Crystal record: RhCo5 (C2/m)

This crystal was modelled from IrCo5 (C2/m; itself made from Co by substitution) by replacing Ir by Rh.

Method
PBEsol: plane-wave DFT (VASP), gave the structure
SevenNet-l3i5: machine-learned potential, relaxed for itself
r2SCAN: meta-GGA DFT (VASP), at the PBEsol geometry
LDA: plane-wave DFT (GPAW), at the PBEsol geometry

Computing times, on virtual CPUs of a shared Intel Xeon server
Method | k-points | One run
PBEsol (VASP) | 16×16×6 | not given
LDA (GPAW) | 16×16×6 | 19 min on 8 CPUs
r2SCAN (VASP) | 16×16×6 | not given
SevenNet-l3i5 | n/a | under 1 s on 1 CPU
One run is the wall time to compute the 6-atom cell from scratch, at fixed geometry with those k-points, plus any analysis of its bands, orbitals and charges, which differs between methods.

The density of states is a broadened average over interpolated bands, and can be 20% or more from the value at the Fermi level itself. Bulk RhCo5 was computed with parallel spins. At its relaxed geometry under PBEsol, one antiparallel start ends about 120 meV per magnetic atom higher, and no other order was tried.

Structure
data_RhCo5
_symmetry_space_group_name_H-M 'C2/m'
_symmetry_Int_Tables_number 12
_cell_length_a 8.279
_cell_length_b 2.522
_cell_length_c 6.998
_cell_angle_alpha 90
_cell_angle_beta 114.85
_cell_angle_gamma 90
loop_
_atom_site_label
_atom_site_fract_x
_atom_site_fract_y
_atom_site_fract_z
Co1 0.166 0 0.3235
Co2 0.8308 0 0.1577
Co3 0 0.5 0
Rh1 0 0.5 0.5

Properties
Property | Method and value
Formation energy (eV/atom) | PBEsol gives 0.062, SevenNet-l3i5 gives 0.026
Spin moment per atom (μB) | PBEsol gives 1.46, r2SCAN gives 1.69, LDA gives 1.35
Volume per atom (Å³) | PBEsol gives 11.05, SevenNet-l3i5 gives 11.43
Bulk modulus (GPa) | SevenNet-l3i5 gives 207
Density of states at E_F (states/eV per atom) | PBEsol gives 1.29, r2SCAN gives 0.85, LDA gives 1.46

It has no band gap in PBEsol, and the states at the Fermi level are mainly Co d.

Stability
At 0 K, SevenNet-l3i5 finds no imaginary vibration in a supercell of 48 atoms. In PBEsol it is unstable against its elements.